Relaxed structures: FePd3Cu3Al

The amount of Ga in FePd3Cu3Al was varied, by putting it in place of one Cu atom (next to 4 Al, 4 Cu and 4 Pd) in cells of 32 and 16 atoms. In each cell the atoms and the lattice relaxed.

Ga substituting for Cu (next to 4 Al, 4 Cu and 4 Pd) in FePd3Cu3Al (P-4m2), 8.33% Ga, spin-polarized, relaxed in PBEsol (VASP):
{"group": "I-4m2", "cell": {"a": 7.431, "c": 15.145}, "sites": [["Al", "8h", 0.2405, 0.2595, 0.75], ["Cu", "2d", 0, 0.5, 0.75], ["Cu", "4e", 0, 0, 0.2515], ["Cu", "8i", 0, 0.2462, 0.3745], ["Cu", "8i", 0, 0.2488, 0.8754], ["Fe", "8g", 0.2491, 0.2491, 0], ["Ga", "2c", 0, 0.5, 0.25], ["Pd", "2a", 0, 0, 0], ["Pd", "2b", 0, 0, 0.5], ["Pd", "4f", 0, 0.5, 0.0017], ["Pd", "8i", 0, 0.2518, 0.6283], ["Pd", "8i", 0, 0.2524, 0.1333]]}

Ga substituting for Cu (next to 4 Al, 4 Cu and 4 Pd) in FePd3Cu3Al (P-4m2), 16.7% Ga, spin-polarized, relaxed in PBEsol (VASP):
{"group": "I-42m", "cell": {"a": 5.28, "c": 15.113}, "sites": [["Al", "4c", 0, 0.5, 0], ["Cu", "2b", 0, 0, 0.5], ["Cu", "8i", 0.2449, 0.2449, 0.6259], ["Fe", "4d", 0, 0.5, 0.25], ["Ga", "2a", 0, 0, 0], ["Pd", "4e", 0, 0, 0.2509], ["Pd", "8i", 0.2451, 0.2451, 0.8818]]}
